Relaxed structures: Hf2Pt3Pd

Films of Hf2Pt3Pd with (110) faces were cut to different thicknesses. Each has the bulk's composition, and bare surfaces. The in-plane lattice was held at the bulk's, and all atoms relaxed.

Hf2Pt3Pd (P4mm), relaxed in PBEsol:
{"group": "P4mm", "cell": {"a": 3.414, "c": 8.628}, "sites": [["Hf", "1a", 0, 0, 0.9995], ["Hf", "1b", 0.5, 0.5, 0.4971], ["Pd", "1a", 0, 0, 0.6632], ["Pt", "1a", 0, 0, 0.3428], ["Pt", "1b", 0.5, 0.5, 0.1591], ["Pt", "1b", 0.5, 0.5, 0.8361]]}

The (110) surface of Hf2Pt3Pd (P4mm), 4.8 Å film, relaxed in r2SCAN:
12
Lattice="8.6947 0 0 0 4.8566 0 0 0 15.4144" pbc="T T F"
Hf 4.399 0 6.547
Hf 8.67 2.428 6.55
Pt 1.367 0 6.618
Pt 7.343 0 6.572
Pd 2.985 2.428 6.596
Pt 5.688 2.428 6.584
Pd 2.985 0 8.818
Pt 5.688 0 8.831
Pt 1.367 2.428 8.797
Pt 7.343 2.428 8.843
Hf 8.67 0 8.865
Hf 4.399 2.428 8.867

The (110) surface of Hf2Pt3Pd (P4mm), 4.8 Å film, relaxed in PBEsol:
12
Lattice="8.6278 0 0 0 4.8288 0 0 0 15.4144" pbc="T T F"
Hf 4.347 0 6.542
Hf 8.61 2.414 6.54
Pt 1.365 0 6.634
Pt 7.288 0 6.584
Pd 2.96 2.414 6.59
Pt 5.648 2.414 6.607
Pd 2.96 0 8.824
Pt 5.648 0 8.808
Pt 1.365 2.414 8.78
Pt 7.288 2.414 8.831
Hf 8.61 0 8.874
Hf 4.347 2.414 8.873

The (110) surface of Hf2Pt3Pd (P4mm), 7.2 Å film, relaxed in r2SCAN:
18
Lattice="8.6947 0 0 0 4.8566 0 0 0 17.8288" pbc="T T F"
Pt 5.694 2.428 6.548
Pt 1.399 0 6.578
Hf 4.403 0 6.569
Pt 7.323 0 6.568
Pd 2.942 2.428 6.577
Hf 8.67 2.428 6.577
Hf 0.02 0 8.914
Pd 2.972 0 8.914
Pt 5.707 0 8.914
Pt 1.396 2.428 8.914
Hf 4.383 2.428 8.914
Pt 7.319 2.428 8.914
Pt 1.399 0 11.251
Hf 4.403 0 11.26
Pt 7.323 0 11.261
Pd 2.942 2.428 11.252
Pt 5.694 2.428 11.281
Hf 8.67 2.428 11.252

The (110) surface of Hf2Pt3Pd (P4mm), 7.2 Å film, relaxed in PBEsol:
18
Lattice="8.6278 0 0 0 4.8288 0 0 0 17.8288" pbc="T T F"
Pt 1.397 0 6.595
Hf 4.36 0 6.569
Pt 7.263 0 6.583
Pd 2.917 2.414 6.587
Pt 5.66 2.414 6.571
Hf 8.608 2.414 6.576
Hf 0.017 0 8.914
Pd 2.946 0 8.914
Pt 5.666 0 8.914
Pt 1.385 2.414 8.914
Hf 4.338 2.414 8.914
Pt 7.261 2.414 8.914
Pt 1.397 0 11.234
Pt 7.263 0 11.246
Pd 2.917 2.414 11.241
Hf 4.36 0 11.26
Pt 5.66 2.414 11.257
Hf 8.608 2.414 11.253

The (110) surface of Hf2Pt3Pd (P4mm), 9.7 Å film, relaxed in r2SCAN:
24
Lattice="8.6947 0 0 0 4.8566 0 0 0 20.2433" pbc="T T F"
Pd 2.953 2.428 6.538
Pt 5.69 2.428 6.536
Pt 1.392 0 6.576
Hf 4.392 0 6.577
Pt 7.33 0 6.566
Hf 8.675 2.428 6.576
Hf 0.013 0 8.931
Pd 2.946 0 8.903
Pt 5.706 0 8.893
Pt 1.411 2.428 8.865
Hf 4.378 2.428 8.913
Pt 7.322 2.428 8.889
Hf 4.378 0 11.33
Hf 0.013 2.428 11.312
Pd 2.946 2.428 11.34
Pt 1.411 0 11.378
Pt 7.322 0 11.355
Pt 5.706 2.428 11.35
Pd 2.953 0 13.706
Pt 5.69 0 13.708
Hf 8.675 0 13.667
Pt 1.392 2.428 13.667
Hf 4.392 2.428 13.667
Pt 7.33 2.428 13.677

The (110) surface of Hf2Pt3Pd (P4mm), 9.7 Å film, relaxed in PBEsol:
24
Lattice="8.6278 0 0 0 4.8288 0 0 0 20.2433" pbc="T T F"
Pd 2.934 2.414 6.515
Pt 5.654 2.414 6.536
Pt 1.4 0 6.635
Hf 4.349 0 6.604
Pt 7.267 0 6.614
Hf 8.61 2.414 6.556
Pt 1.402 2.414 8.823
Pt 5.667 0 8.93
Hf 4.337 2.414 8.898
Pt 7.26 2.414 8.861
Hf 0.012 0 8.959
Pd 2.917 0 8.964
Hf 4.337 0 11.345
Hf 0.012 2.414 11.285
Pd 2.917 2.414 11.279
Pt 5.667 2.414 11.313
Pt 1.402 0 11.42
Pt 7.26 0 11.382
Pt 1.4 2.414 13.608
Hf 4.349 2.414 13.639
Pt 7.267 2.414 13.629
Pd 2.934 0 13.728
Pt 5.654 0 13.707
Hf 8.61 0 13.687
